Relaxed structures: Cu2WS4

Sheets with different numbers of (001) layers were taken from layered Cu2WS4, stacked as in the bulk. Indices refer to the conventional cell of the ordered crystal (I-42m). Each sheet stands free in vacuum, and its atoms and in-plane lattice relaxed.

Cu2WS4 (I-42m), relaxed in r2SCAN+D3(BJ) (VASP):
{"group": "I-42m", "cell": {"a": 5.395, "c": 10.054}, "sites": [["Cu", "4c", 0, 0.5, 0], ["S", "8i", 0.2389, 0.2389, 0.8721], ["W", "2a", 0, 0, 0]]}

A sheet of Cu2WS4 (I-42m), 1 layer, relaxed in r2SCAN+D3(BJ) (VASP):
7
Lattice="5.3933 0 0 0 5.3933 0 0 0 15.614" pbc="T T F"
S 4.107 1.287 6.514
S 1.287 4.107 6.514
W 0 0 7.807
Cu 2.697 0 7.807
Cu 0 2.697 7.807
S 1.287 1.287 9.1
S 4.107 4.107 9.1

A sheet of Cu2WS4 (I-42m), 1 layer, relaxed in rev-vdW-DF2 (VASP):
7
Lattice="5.4102 0 0 0 5.4102 0 0 0 15.614" pbc="T T F"
S 4.12 1.29 6.498
S 1.29 4.12 6.498
W 0 0 7.807
Cu 2.705 0 7.807
Cu 0 2.705 7.807
S 1.29 1.29 9.115
S 4.12 4.12 9.115

A sheet of Cu2WS4 (I-42m), 2 layers, relaxed in r2SCAN+D3(BJ) (VASP):
14
Lattice="5.3913 0 0 0 5.3913 0 0 0 20.6559" pbc="T T F"
S 4.101 1.291 6.487
S 1.291 4.101 6.487
W 0 0 7.769
Cu 2.696 0 7.785
Cu 0 2.696 7.785
S 1.283 1.283 9.069
S 4.108 4.108 9.069
S 3.979 1.412 11.586
S 1.412 3.979 11.586
Cu 2.696 0 12.871
Cu 0 2.696 12.871
W 2.696 2.696 12.886
S 1.405 1.405 14.169
S 3.986 3.986 14.169

A sheet of Cu2WS4 (I-42m), 2 layers, relaxed in rev-vdW-DF2 (VASP):
14
Lattice="5.4116 0 0 0 5.4116 0 0 0 20.6559" pbc="T T F"
S 4.117 1.294 6.481
S 1.294 4.117 6.481
W 0 0 7.779
Cu 2.706 0 7.794
Cu 0 2.706 7.794
S 1.286 1.286 9.099
S 4.126 4.126 9.099
S 3.992 1.42 11.557
S 1.42 3.992 11.557
Cu 2.706 0 12.862
Cu 0 2.706 12.862
W 2.706 2.706 12.877
S 1.411 1.411 14.175
S 4 4 14.175

A sheet of Cu2WS4 (I-42m), 4 layers, relaxed in r2SCAN+D3(BJ) (VASP):
28
Lattice="5.3934 0 0 0 5.3934 0 0 0 30.7396" pbc="T T F"
S 4.102 1.291 6.483
S 1.291 4.102 6.483
W 0 0 7.765
Cu 2.697 0 7.782
Cu 0 2.697 7.782
S 1.283 1.283 9.064
S 4.11 4.11 9.064
S 3.985 1.408 11.553
S 1.408 3.985 11.553
Cu 2.697 0 12.842
Cu 0 2.697 12.842
W 2.697 2.697 12.84
S 1.409 1.409 14.128
S 3.984 3.984 14.128
S 4.106 1.288 16.611
S 1.288 4.106 16.611
W 0 0 17.9
Cu 2.697 0 17.898
Cu 0 2.697 17.898
S 1.288 1.288 19.187
S 4.105 4.105 19.187
S 3.98 1.414 21.675
S 1.414 3.98 21.675
Cu 2.697 0 22.957
Cu 0 2.697 22.957
W 2.697 2.697 22.975
S 1.405 1.405 24.256
S 3.988 3.988 24.256

A sheet of Cu2WS4 (I-42m), 4 layers, relaxed in rev-vdW-DF2 (VASP):
28
Lattice="5.4133 0 0 0 5.4133 0 0 0 30.7396" pbc="T T F"
S 4.118 1.295 6.46
S 1.295 4.118 6.46
W 0 0 7.757
Cu 2.707 0 7.773
Cu 0 2.707 7.773
S 1.286 1.286 9.077
S 4.128 4.128 9.077
S 3.997 1.416 11.528
S 1.416 3.997 11.528
Cu 2.707 0 12.836
Cu 0 2.707 12.836
W 2.707 2.707 12.837
S 1.416 1.416 14.145
S 3.997 3.997 14.145
S 4.123 1.291 16.594
S 1.291 4.123 16.594
W 0 0 17.903
Cu 2.707 0 17.903
Cu 0 2.707 17.903
S 1.291 1.291 19.211
S 4.123 4.123 19.211
S 3.992 1.421 21.663
S 1.421 3.992 21.663
Cu 2.707 0 22.966
Cu 0 2.707 22.966
W 2.707 2.707 22.983
S 1.412 1.412 24.28
S 4.002 4.002 24.28
